Relaxed structures: Ta2Nb4C3

One point defect at a time was put into Ta2Nb4C3: Nb vacancy (site 4 of 4); Ta vacancy (site 2 of 2). The perfect cell has 27 atoms. Its lattice was held, and the atoms relaxed.

A neutral Nb vacancy (site 4 of 4) in Ta2Nb4C3 (Cm), 27-atom cell, relaxed in LDA:
26
Lattice="-5.5882 -4.6317 0.0092 5.5882 -4.6317 -0.0092 -1.7458 0 7.0498" pbc="T T T"
Ta -3.694 -6.138 0.967
Ta 1.954 -4.632 0.99
Ta -3.694 -3.125 0.967
C 3.351 -6.231 1.164
C -2.141 -4.632 1.171
C 3.351 -3.032 1.164
Nb -0.663 -6.224 1.359
Nb -0.663 -3.039 1.359
Nb -2.375 -7.747 3.304
Nb -2.384 -4.632 3.316
Nb -2.375 -1.516 3.304
C -0.882 -6.189 3.522
C -0.882 -3.075 3.522
C 4.687 -4.632 3.606
Nb 0.605 -7.756 3.685
Nb 0.596 -4.632 3.73
Nb 0.605 -1.508 3.685
Ta -1.098 -6.184 5.68
Ta -6.684 -4.632 5.733
Ta -1.098 -3.079 5.68
C 0.413 -7.708 5.856
C 0.401 -4.632 5.886
C 0.413 -1.556 5.856
Nb -3.642 -4.632 6.05
Nb 1.932 -6.161 6.105
Nb 1.932 -3.102 6.105

A neutral Ta vacancy (site 2 of 2) in Ta2Nb4C3 (Cm), 27-atom cell, relaxed in LDA:
26
Lattice="-5.5882 -4.6317 0.0092 5.5882 -4.6317 -0.0092 -1.7458 0 7.0498" pbc="T T T"
Ta 1.895 -4.642 0.934
Ta -3.693 -3.078 0.943
Ta -3.7 -6.176 1.001
C 3.403 -6.176 1.154
C -2.191 -4.618 1.192
C 3.397 -3.102 1.183
Nb -0.664 -6.176 1.325
Nb 4.925 -4.625 1.358
Nb -0.663 -3.094 1.367
Nb -2.363 -1.544 3.316
Nb -2.373 -7.689 3.359
C -0.868 -6.176 3.44
Nb -2.373 -4.662 3.359
C -0.884 -9.252 3.539
C -0.884 -3.099 3.539
Nb 0.608 -7.69 3.746
Nb 0.608 -4.661 3.746
Nb 0.622 -1.544 3.724
Ta -6.688 -4.596 5.701
Ta -1.1 -3.124 5.692
C 0.448 -4.571 5.881
C -5.14 -3.148 5.89
C 0.364 -1.544 5.875
Nb 1.866 -6.176 6.041
Nb -3.653 -4.67 6.081
Nb 1.935 -3.049 6.072
